Relaxed structures: NiC2N2SeS

A uniaxial stress strained NiC2N2SeS along [010]. Positive strain is tensile. Indices refer to the conventional cell of the ordered crystal (Cm). The atoms and the rest of the lattice relaxed, so that the only stress is the imposed one.

NiC2N2SeS (Cm), spin-polarized, relaxed in rVV10:
{"group": "Cm", "cell": {"a": 10.585, "b": 3.761, "c": 6.002, "beta": 99.95}, "sites": [["C", "2a", 0.2475, 0, 0.787], ["C", "2a", 0.2584, 0.5, 0.2164], ["N", "2a", 0.1445, 0, 0.8355], ["N", "2a", 0.358, 0.5, 0.1563], ["Ni", "2a", 0.4994, 0.5, 0.9925], ["S", "2a", 0.3951, 0, 0.729], ["Se", "2a", 0.0971, 0.5, 0.2834]]}

NiC2N2SeS (Cm), -1.5% uniaxial strain along [010], spin-polarized, relaxed in r2SCAN+rVV10:
{"group": "Cm", "cell": {"a": 10.527, "b": 3.633, "c": 6.133, "beta": 102.8}, "sites": [["C", "2a", 0.2425, 0, 0.7908], ["C", "2a", 0.263, 0.5, 0.2123], ["N", "2a", 0.1402, 0, 0.8347], ["N", "2a", 0.3618, 0.5, 0.1573], ["Ni", "2a", 0.4989, 0.5, 0.9925], ["S", "2a", 0.3886, 0, 0.7357], ["Se", "2a", 0.105, 0.5, 0.2766]]}

NiC2N2SeS (Cm), -1.5% uniaxial strain along [010], spin-polarized, relaxed in rVV10:
{"group": "Cm", "cell": {"a": 10.601, "b": 3.705, "c": 6.027, "beta": 99.33}, "sites": [["C", "2a", 0.2482, 0, 0.7869], ["C", "2a", 0.2577, 0.5, 0.2167], ["N", "2a", 0.1451, 0, 0.8353], ["N", "2a", 0.3574, 0.5, 0.1566], ["Ni", "2a", 0.4993, 0.5, 0.9922], ["S", "2a", 0.3959, 0, 0.7288], ["Se", "2a", 0.0964, 0.5, 0.2836]]}

NiC2N2SeS (Cm), +1.5% uniaxial strain along [010], spin-polarized, relaxed in r2SCAN+rVV10:
{"group": "Cm", "cell": {"a": 10.5, "b": 3.744, "c": 6.072, "beta": 103.26}, "sites": [["C", "2a", 0.2426, 0, 0.791], ["C", "2a", 0.2629, 0.5, 0.2119], ["N", "2a", 0.1402, 0, 0.8352], ["N", "2a", 0.3617, 0.5, 0.1567], ["Ni", "2a", 0.4991, 0.5, 0.9929], ["S", "2a", 0.3888, 0, 0.7356], ["Se", "2a", 0.1047, 0.5, 0.2767]]}

NiC2N2SeS (Cm), +1.5% uniaxial strain along [010], spin-polarized, relaxed in rVV10:
{"group": "Cm", "cell": {"a": 10.57, "b": 3.818, "c": 5.97, "beta": 100.31}, "sites": [["C", "2a", 0.2473, 0, 0.7871], ["C", "2a", 0.2586, 0.5, 0.2161], ["N", "2a", 0.1444, 0, 0.8358], ["N", "2a", 0.3581, 0.5, 0.1559], ["Ni", "2a", 0.4995, 0.5, 0.9928], ["S", "2a", 0.3949, 0, 0.7287], ["Se", "2a", 0.0973, 0.5, 0.2835]]}

NiC2N2SeS (Cm), +3% uniaxial strain along [010], spin-polarized, relaxed in r2SCAN+rVV10:
{"group": "Cm", "cell": {"a": 10.487, "b": 3.799, "c": 6.039, "beta": 103.46}, "sites": [["C", "2a", 0.2427, 0, 0.791], ["C", "2a", 0.2627, 0.5, 0.2117], ["N", "2a", 0.1403, 0, 0.8355], ["N", "2a", 0.3617, 0.5, 0.1563], ["Ni", "2a", 0.4993, 0.5, 0.9932], ["S", "2a", 0.3889, 0, 0.7354], ["Se", "2a", 0.1045, 0.5, 0.277]]}

NiC2N2SeS (Cm), +3% uniaxial strain along [010], spin-polarized, relaxed in rVV10:
{"group": "Cm", "cell": {"a": 10.555, "b": 3.875, "c": 5.936, "beta": 100.59}, "sites": [["C", "2a", 0.2473, 0, 0.7871], ["C", "2a", 0.2586, 0.5, 0.2159], ["N", "2a", 0.1443, 0, 0.8362], ["N", "2a", 0.3581, 0.5, 0.1555], ["Ni", "2a", 0.4996, 0.5, 0.9932], ["S", "2a", 0.3948, 0, 0.7284], ["Se", "2a", 0.0973, 0.5, 0.2837]]}

NiC2N2SeS (Cm), +3% uniaxial strain along [010], other dimensions held, spin-polarized, relaxed in r2SCAN+rVV10:
{"group": "Cm", "cell": {"a": 10.513, "b": 3.799, "c": 6.097, "beta": 102.93}, "sites": [["C", "2a", 0.2433, 0, 0.793], ["C", "2a", 0.262, 0.5, 0.2094], ["N", "2a", 0.1409, 0, 0.8369], ["N", "2a", 0.3611, 0.5, 0.1549], ["Ni", "2a", 0.4993, 0.5, 0.9933], ["S", "2a", 0.3896, 0, 0.7382], ["Se", "2a", 0.1038, 0.5, 0.2742]]}

NiC2N2SeS (Cm), +3% uniaxial strain along [010], other dimensions held, spin-polarized, relaxed in rVV10:
{"group": "Cm", "cell": {"a": 10.585, "b": 3.875, "c": 6.002, "beta": 99.96}, "sites": [["C", "2a", 0.248, 0, 0.7892], ["C", "2a", 0.2578, 0.5, 0.2135], ["N", "2a", 0.1449, 0, 0.8375], ["N", "2a", 0.3576, 0.5, 0.1542], ["Ni", "2a", 0.4997, 0.5, 0.9934], ["S", "2a", 0.3955, 0, 0.7314], ["Se", "2a", 0.0965, 0.5, 0.2808]]}
